Computed properties of Ga5Al5C6P2 (P3m1)

This crystal was modelled from Ga5Al5C6N2 (P3m1; itself made from Al5C3N by substitution) by replacing N by P.

VASP relaxed the cell in PBEsol, with PBE PAW potentials (C, Al, P, Ga_d), a 520 eV cutoff, Gaussian smearing of 0.1 eV. A copy was also relaxed with the machine-learned potential MACE-MPA-0.

Computing times, on virtual CPUs of a shared server
Method | k-points | One run
PBEsol (VASP) | 12×12×2 | 3.2 min on 8 CPUs
MACE-MPA-0 | n/a | under 1 s on 1 CPU
One run is the wall time to compute the 18-atom cell from scratch, at fixed geometry with those k-points, plus any analysis of its bands, orbitals and charges, which differs between methods.

The density of states is a broadened average over interpolated bands, and can be 20% or more from the value at the Fermi level itself. The formation energy's elemental references include diamond-cubic C and orthorhombic P.

The crystal is trigonal (P3m1). Its primitive cell in extended XYZ format, in Å:
18
Lattice="1.7206 2.9801 0 1.7206 -2.9801 0 0 0 -23.7453" pbc="T T T"
C 0 0 -6.149
C 1.721 -0.993 -8.689
C 0 0 -17.912
C 0 0 -11.578
C 1.721 0.993 -20.588
C 0 0 -23.64
P 1.721 -0.993 -3.064
P 1.721 0.993 -14.843
Al 0 0 -15.925
Al 1.721 -0.993 -0.759
Al 0 0 -4.178
Al 1.721 -0.993 -10.596
Al 0 0 -8.34
Ga 1.721 -0.993 -6.445
Ga 1.721 0.993 -22.537
Ga 1.721 0.993 -12.562
Ga 0 0 -20.221
Ga 1.721 0.993 -18.172

Property | Method and value
Formation energy (eV/atom) | PBEsol gives 0.171, MACE-MPA-0 gives 0.143
Volume per atom (Å³) | PBEsol gives 13.53, MACE-MPA-0 gives 13.71
Bulk modulus (GPa) | MACE-MPA-0 gives 128
Density of states within 0.4 eV of E_F (states/eV per atom) | PBEsol gives 0.06

It has no band gap in PBEsol.

At 0 K, MACE-MPA-0 finds no imaginary vibration in a supercell of 72 atoms. In PBEsol it is unstable against its elements.